Relaxed structures: W4S4Se3Te

In W4S4Se3Te, every W atom was replaced by Mo or Sn. Each began in the structure of W4S4Se3Te, and the atoms and the lattice relaxed within its symmetry.

Mo4S4Se3Te (Pm), relaxed in r2SCAN+rVV10 (VASP):
{"group": "Pm", "cell": {"a": 5.632, "b": 3.269, "c": 13.071, "beta": 90.7}, "sites": [["Mo", "1a", 0.3565, 0, 0.7423], ["Mo", "1a", 0.6469, 0, 0.2543], ["Mo", "1b", 0.1463, 0.5, 0.2541], ["Mo", "1b", 0.8505, 0.5, 0.7427], ["S", "1a", 0.3108, 0, 0.1398], ["S", "1a", 0.6895, 0, 0.8574], ["S", "1b", 0.1826, 0.5, 0.6296], ["S", "1b", 0.817, 0.5, 0.3691], ["Se", "1a", 0.3157, 0, 0.3845], ["Se", "1a", 0.6852, 0, 0.6116], ["Se", "1b", 0.8078, 0.5, 0.1236], ["Te", "1b", 0.1912, 0.5, 0.8911]]}

Mo4S4Se3Te (Pm), relaxed in rev-vdW-DF2 (VASP):
{"group": "Pm", "cell": {"a": 5.618, "b": 3.262, "c": 12.974, "beta": 90.66}, "sites": [["Mo", "1a", 0.3555, 0, 0.7424], ["Mo", "1a", 0.6478, 0, 0.2541], ["Mo", "1b", 0.1471, 0.5, 0.2537], ["Mo", "1b", 0.8498, 0.5, 0.7432], ["S", "1a", 0.3119, 0, 0.1376], ["S", "1a", 0.6884, 0, 0.8597], ["S", "1b", 0.1818, 0.5, 0.6278], ["S", "1b", 0.8178, 0.5, 0.3707], ["Se", "1a", 0.3161, 0, 0.3865], ["Se", "1a", 0.6848, 0, 0.6097], ["Se", "1b", 0.8085, 0.5, 0.1209], ["Te", "1b", 0.1906, 0.5, 0.8937]]}

Sn4S4Se3Te (Pm), relaxed in rev-vdW-DF2 (VASP):
{"group": "Pm", "cell": {"a": 6.595, "b": 3.791, "c": 12.379, "beta": 99.85}, "sites": [["S", "1a", 0.12, 0, 0.8651], ["S", "1a", 0.542, 0, 0.1361], ["S", "1b", 0.4688, 0.5, 0.3788], ["S", "1b", 0.8721, 0.5, 0.6284], ["Se", "1a", 0.3739, 0, 0.6133], ["Se", "1a", 0.96, 0, 0.3883], ["Se", "1b", 0.6168, 0.5, 0.881], ["Sn", "1a", 0.2656, 0, 0.2625], ["Sn", "1a", 0.7499, 0, 0.7491], ["Sn", "1b", 0.2411, 0.5, 0.7439], ["Sn", "1b", 0.7487, 0.5, 0.2521], ["Te", "1b", 0.0411, 0.5, 0.1014]]}

Sn4S4Se3Te (Pm), held on the lattice of W4S4Se3Te, relaxed in r2SCAN+rVV10 (VASP):
{"group": "Pm", "cell": {"a": 5.627, "b": 3.267, "c": 13.148, "beta": 90.68}, "sites": [["S", "1a", 0.3814, 0, 0.143], ["S", "1a", 0.6141, 0, 0.8587], ["S", "1b", 0.2516, 0.5, 0.5496], ["S", "1b", 0.7474, 0.5, 0.4447], ["Se", "1a", 0.2067, 0, 0.3921], ["Se", "1a", 0.7938, 0, 0.6115], ["Se", "1b", 0.8208, 0.5, 0.0492], ["Sn", "1a", 0.3637, 0, 0.6856], ["Sn", "1a", 0.6344, 0, 0.3129], ["Sn", "1b", 0.0787, 0.5, 0.2239], ["Sn", "1b", 0.9042, 0.5, 0.7728], ["Te", "1b", 0.203, 0.5, 0.9562]]}

Sn4S4Se3Te (Pm), held on the lattice of W4S4Se3Te, relaxed in rev-vdW-DF2 (VASP):
{"group": "Pm", "cell": {"a": 5.619, "b": 3.264, "c": 13.059, "beta": 90.67}, "sites": [["S", "1a", 0.386, 0, 0.1361], ["S", "1a", 0.6128, 0, 0.8653], ["S", "1b", 0.2525, 0.5, 0.5477], ["S", "1b", 0.7447, 0.5, 0.449], ["Se", "1a", 0.202, 0, 0.3952], ["Se", "1a", 0.7959, 0, 0.606], ["Se", "1b", 0.8136, 0.5, 0.0491], ["Sn", "1a", 0.367, 0, 0.6911], ["Sn", "1a", 0.63, 0, 0.3087], ["Sn", "1b", 0.0816, 0.5, 0.2226], ["Sn", "1b", 0.9046, 0.5, 0.7735], ["Te", "1b", 0.2094, 0.5, 0.9555]]}
